Relaxed structures: InGa6P7

In InGa6P7, every P atom was replaced by N, As or Sb. Each began in the structure of InGa6P7, and the atoms and the lattice relaxed within its symmetry.

InGa6P7 (R3), relaxed in PBEsol:
{"group": "R3", "cell": {"a": 10.286, "c": 9.527}, "sites": [["Ga", "9b", 0.0456, 0.8085, 0.377], ["Ga", "9b", 0.1414, 0.4289, 0.7181], ["In", "3a", 0, 0, 0.7147], ["P", "3a", 0, 0, 0.4501], ["P", "9b", 0.0459, 0.8076, 0.1288], ["P", "9b", 0.134, 0.4148, 0.4712]]}

InGa6N7 (R3), relaxed in PBEsol:
{"group": "R3", "cell": {"a": 8.538, "c": 7.912}, "sites": [["Ga", "9b", 0.0452, 0.8084, 0.3765], ["Ga", "9b", 0.1405, 0.4292, 0.7185], ["In", "3a", 0, 0, 0.7141], ["N", "3a", 0, 0, 0.4452], ["N", "9b", 0.0448, 0.8067, 0.1285], ["N", "9b", 0.1308, 0.4101, 0.4733]]}

InGa6As7 (R3), relaxed in PBEsol:
{"group": "R3", "cell": {"a": 10.696, "c": 9.906}, "sites": [["As", "3a", 0, 0, 0.451], ["As", "9b", 0.046, 0.8077, 0.1289], ["As", "9b", 0.1346, 0.4156, 0.4708], ["Ga", "9b", 0.0458, 0.8086, 0.3771], ["Ga", "9b", 0.1415, 0.4288, 0.718], ["In", "3a", 0, 0, 0.7148]]}

InGa6Sb7 (R3), relaxed in PBEsol:
{"group": "R3", "cell": {"a": 11.543, "c": 10.684}, "sites": [["Ga", "9b", 0.046, 0.8086, 0.3774], ["Ga", "9b", 0.1418, 0.4289, 0.7178], ["In", "3a", 0, 0, 0.7148], ["Sb", "3a", 0, 0, 0.4524], ["Sb", "9b", 0.0463, 0.8079, 0.129], ["Sb", "9b", 0.1355, 0.417, 0.4701]]}

InGa6Sb7 (R3), relaxed in r2SCAN:
{"group": "R3", "cell": {"a": 11.582, "c": 10.724}, "sites": [["Ga", "9b", 0.046, 0.8087, 0.3773], ["Ga", "9b", 0.1416, 0.4289, 0.7177], ["In", "3a", 0, 0, 0.7148], ["Sb", "3a", 0, 0, 0.4523], ["Sb", "9b", 0.0462, 0.8078, 0.129], ["Sb", "9b", 0.1354, 0.4169, 0.4702]]}

InGa6As7 (R3), held on the lattice of InGa6P7, relaxed in HSE06:
{"group": "R3", "cell": {"a": 10.335, "c": 9.573}, "sites": [["As", "3a", 0, 0, 0.4504], ["As", "9b", 0.0461, 0.8076, 0.1285], ["As", "9b", 0.1345, 0.415, 0.4715], ["Ga", "9b", 0.0457, 0.8082, 0.3765], ["Ga", "9b", 0.1417, 0.4289, 0.7185], ["In", "3a", 0, 0, 0.7146]]}

InGa6As7 (R3), held on the lattice of InGa6P7, relaxed in PBEsol:
{"group": "R3", "cell": {"a": 10.286, "c": 9.527}, "sites": [["As", "3a", 0, 0, 0.4498], ["As", "9b", 0.0461, 0.8075, 0.1282], ["As", "9b", 0.1344, 0.4146, 0.472], ["Ga", "9b", 0.0458, 0.8081, 0.3761], ["Ga", "9b", 0.1417, 0.4288, 0.719], ["In", "3a", 0, 0, 0.7145]]}

InGa6As7 (R3), held on the lattice of InGa6P7, relaxed in r2SCAN:
{"group": "R3", "cell": {"a": 10.315, "c": 9.554}, "sites": [["As", "3a", 0, 0, 0.4497], ["As", "9b", 0.046, 0.8074, 0.1284], ["As", "9b", 0.1342, 0.4145, 0.4718], ["Ga", "9b", 0.0457, 0.8082, 0.3764], ["Ga", "9b", 0.1416, 0.4289, 0.7187], ["In", "3a", 0, 0, 0.7145]]}
